Tetragonal RhCo from first principles

The starting structure is a calculated one from the Alexandria database (agm003196928).

PBEsol: plane-wave DFT (our DFT code), gave the structure
HSE06: hybrid DFT (our DFT code), at the PBEsol geometry
PET-OMat-S: machine-learned potential, relaxed for itself
r2SCAN: meta-GGA DFT (VASP), at the PBEsol geometry

Computing times, on virtual CPUs of a shared AMD EPYC server
Method | k-points | One run
PBEsol (our DFT code) | 14×14×4 | 90 s on 1 CPU
r2SCAN (VASP) | 14×14×4 | not given
HSE06 (our DFT code) | 13×13×4 | 91 s on 12 CPUs
PET-OMat-S | n/a | under 1 s on 1 CPU
PBEsol+DMFT (w2dynamics) | 14×14×4 | not given
One run is the wall time to compute the 6-atom cell from scratch, at fixed geometry with those k-points, plus any analysis of its bands, orbitals and charges, which differs between methods. DMFT's k-points and times are for primitive cells, which can have fewer atoms, and one run covers its bands and all the iterations of its loop.

HSE06 tends to make a metal's bands too wide and its moments too large, so a GGA is often nearer to measurement. The density of states is a broadened average over interpolated bands, and can be 20% or more from the value at the Fermi level itself. Bulk RhCo was computed with parallel spins. At its relaxed geometry under PBEsol, the lower of two antiparallel starts ends within 15 meV per magnetic atom, so the true order is left open.

The crystal is tetragonal, P4mm (No. 99), with a = 2.614 Å, c = 10.604 Å. Its sites are Co 1a (0, 0, 0.9997), 1a (0, 0, 0.3360), 1b (1/2, 1/2, 0.4834); Rh 1a (0, 0, 0.6518), 1b (1/2, 1/2, 0.1661), 1b (1/2, 1/2, 0.8338).

Property | PBEsol | HSE06 | PET-OMat-S | r2SCAN
Formation energy (eV/atom) | 0.072 | n/a | 0.056 | n/a
Spin moment per atom (μB) | 0.90 | 1.51 | n/a | 1.36
Volume per atom (Å³) | 12.07 | n/a | 12.56 | n/a
Bulk modulus (GPa) | 243 | n/a | 139 | n/a
Density of states at E_F (states/eV per atom) | 1.42 | 0.55 | n/a | 1.07
Shear modulus (GPa) | 135 | n/a | 112 | n/a

It has no band gap in PBEsol, and the states at the Fermi level are mainly Co d and Rh d. It has none in HSE06 either. Dynamical mean-field theory (PBEsol+DMFT in w2dynamics; U = 7.3 eV and J = 0.88 eV on Co d; U = 4.5 eV and J = 0.67 eV on Rh d) describes the paramagnet at 600 K. Such results depend on U and J. The paramagnet is a Fermi liquid. It has a mass enhancement of 2.0 and unscreened d moments of up to 0.9 μB.

A sample of this composition has been made, with a cell that fits Fm-3m (Koester and Horn, 1952).

At 0 K, PBEsol finds no imaginary vibration at the zone centre. In PBEsol it is unstable against its elements.